Relaxed structures from a DFT study of GaN (P63mc) with Sn on 1.39% of the Ga sites (6.1×10²⁰ cm⁻³); periodic array of neutral dopants, at the undoped r2SCAN lattice

They can include metastable forms, forms that only their symmetry keeps from distorting, and reference structures, such as a clean host or a free molecule. Many lattices were held, and may come from another functional.

A doped cell (71 Ga, 72 N and 1 Sn atoms), relaxed in r2SCAN on the undoped crystal's lattice:
144
Lattice="0 11.0292 0 -9.5516 5.5146 0 0 0 15.5533" pbc="T T T"
N -4.776 4.596 1.95
N -1.601 4.603 1.942
N -6.357 7.357 1.942
N -3.184 7.353 1.947
N 0 7.352 1.95
N -7.95 10.117 1.942
N -4.775 10.11 1.95
N -1.594 10.098 1.942
N -6.368 12.867 1.947
N -3.195 12.872 1.942
N -7.958 15.613 1.942
N 0 1.838 1.971
Ga 0 3.705 2.537
Ga -7.935 6.42 2.537
Ga -1.616 11.934 2.537
Ga -3.186 3.678 2.584
Ga -4.769 6.432 2.583
Ga -1.593 6.44 2.583
Ga -6.365 9.192 2.584
Ga -3.189 9.186 2.583
Ga 0 9.188 2.584
Ga -4.782 11.946 2.583
Ga -7.958 11.955 2.583
Ga -6.363 14.701 2.583
N -3.18 3.674 4.542
N 0 3.777 4.506
N -7.872 6.383 4.506
N -4.76 6.427 4.539
N -1.594 6.451 4.539
N -6.371 9.189 4.542
N -3.198 9.181 4.539
N 0 9.195 4.542
N -4.792 11.941 4.539
N -1.679 11.898 4.506
N -7.958 11.966 4.539
N -6.353 14.695 4.539
Sn 0 1.838 5.176
Ga -4.774 4.595 5.185
Ga -1.621 4.636 5.19
Ga -6.318 7.358 5.19
Ga -3.184 7.353 5.186
Ga 0 7.355 5.185
Ga -4.777 10.109 5.185
Ga -1.612 10.065 5.19
Ga -7.931 10.15 5.19
Ga -6.368 12.867 5.186
Ga -3.233 12.872 5.19
Ga -7.939 15.58 5.19
N -7.958 4.595 7.139
N -4.774 4.594 7.138
N -1.591 4.597 7.139
N -6.367 7.351 7.139
N -3.184 7.353 7.138
N 0 7.355 7.138
N -7.96 10.111 7.139
N -4.778 10.109 7.138
N -1.594 10.11 7.139
N -6.368 12.867 7.138
N -3.185 12.866 7.139
N 0 1.838 7.239
Ga -6.362 3.673 7.784
Ga -3.184 3.677 7.786
Ga 0 3.713 7.819
Ga -7.928 6.415 7.819
Ga -4.77 6.431 7.784
Ga -1.593 6.44 7.784
Ga -6.367 9.191 7.786
Ga -3.189 9.187 7.784
Ga 0 9.19 7.786
Ga -4.782 11.946 7.784
Ga -1.624 11.93 7.819
Ga -7.959 11.955 7.784
N -6.368 3.676 9.733
N -3.183 3.676 9.735
N -4.775 6.434 9.733
N -1.592 6.434 9.733
N -6.368 9.191 9.735
N -3.184 9.191 9.733
N 0 9.192 9.735
N -7.959 11.949 9.733
N -4.776 11.949 9.733
N 0 3.682 9.753
N -7.955 6.431 9.753
N -1.597 11.945 9.753
Ga 0 1.838 10.381
Ga -4.777 4.596 10.372
Ga -1.597 4.6 10.383
Ga -6.362 7.355 10.383
Ga -3.184 7.353 10.372
Ga 0 7.352 10.372
Ga -7.955 10.114 10.383
Ga -4.775 10.111 10.372
Ga -1.593 10.104 10.383
Ga -6.368 12.867 10.372
Ga -3.19 12.87 10.383
Ga -7.959 15.618 10.383
N -3.185 1.839 12.33
N 0 1.838 12.33
N -7.96 4.595 12.33
N -4.777 4.596 12.322
N -1.593 4.596 12.33
N -6.367 7.353 12.33
N -3.184 7.353 12.322
N 0 7.352 12.322
N -7.959 10.111 12.33
N -4.775 10.111 12.322
N -1.592 10.109 12.33
N -6.368 12.867 12.322
Ga -1.592 0.919 12.964
Ga -6.366 3.675 12.96
Ga -3.187 3.678 12.961
Ga 0 3.677 12.964
Ga -7.959 6.433 12.964
Ga -4.774 6.433 12.96
Ga -1.592 6.436 12.96
Ga -6.365 9.193 12.961
Ga -3.186 9.19 12.96
Ga 0 9.188 12.961
Ga -4.778 11.947 12.96
Ga -7.96 11.951 12.96
N -6.365 3.675 14.911
N -3.187 3.678 14.911
N 0 3.678 14.92
N -7.959 6.433 14.92
N -4.773 6.432 14.911
N -1.592 6.437 14.911
N -6.365 9.193 14.911
N -3.187 9.189 14.911
N 0 9.188 14.911
N -4.779 11.947 14.911
N -1.593 11.948 14.92
N -7.96 11.952 14.911
Ga 0 1.838 15.547
Ga -4.777 4.596 15.549
Ga -1.598 4.6 15.541
Ga -6.36 7.356 15.541
Ga -3.184 7.353 15.547
Ga 0 7.351 15.549
Ga -7.953 10.115 15.541
Ga -4.775 10.111 15.549
Ga -1.593 10.102 15.541
Ga -6.368 12.867 15.547
Ga -3.191 12.871 15.541
Ga -7.959 15.617 15.541
